Relaxed structures: Fe5B2P

Biaxial strain was applied to Fe5B2P in the (001) plane. Positive strain is tensile. The atoms and the rest of the lattice relaxed, so that the only stress is the imposed one.

Fe5B2P (I4/mcm), spin-polarized, relaxed in PBEsol (GPAW):
{"group": "I4/mcm", "cell": {"a": 5.39, "c": 10.217}, "sites": [["B", "8h", 0.1206, 0.3794, 0.5], ["Fe", "4c", 0, 0, 0], ["Fe", "16l", 0.1696, 0.3304, 0.1393], ["P", "4a", 0, 0, 0.25]]}

Fe5B2P (I4/mcm), +1.5% biaxial strain in the (001) plane, spin-polarized, relaxed in PBEsol (GPAW):
{"group": "I4/mcm", "cell": {"a": 5.471, "c": 10.043}, "sites": [["B", "8h", 0.1199, 0.3801, 0.5], ["Fe", "4c", 0, 0, 0], ["Fe", "16l", 0.1694, 0.3306, 0.1392], ["P", "4a", 0, 0, 0.25]]}

Fe5B2P (I4/mcm), +3% biaxial strain in the (001) plane, spin-polarized, relaxed in PBEsol (GPAW):
{"group": "I4/mcm", "cell": {"a": 5.552, "c": 9.874}, "sites": [["B", "8h", 0.1196, 0.3804, 0.5], ["Fe", "4c", 0, 0, 0], ["Fe", "16l", 0.1688, 0.3312, 0.1392], ["P", "4a", 0, 0, 0.25]]}

Fe5B2P (I4/mcm), +4.5% biaxial strain in the (001) plane, spin-polarized, relaxed in PBEsol (GPAW):
{"group": "I4/mcm", "cell": {"a": 5.633, "c": 9.705}, "sites": [["B", "8h", 0.1197, 0.3803, 0.5], ["Fe", "4c", 0, 0, 0], ["Fe", "16l", 0.1679, 0.3321, 0.1392], ["P", "4a", 0, 0, 0.25]]}

Fe5B2P (I4/mcm), +4.5% biaxial strain in the (001) plane, other dimensions held, spin-polarized, relaxed in PBEsol (GPAW):
{"group": "I4/mcm", "cell": {"a": 5.633, "c": 10.217}, "sites": [["B", "8h", 0.1171, 0.3829, 0.5], ["Fe", "4c", 0, 0, 0], ["Fe", "16l", 0.1722, 0.3278, 0.1373], ["P", "4a", 0, 0, 0.25]]}
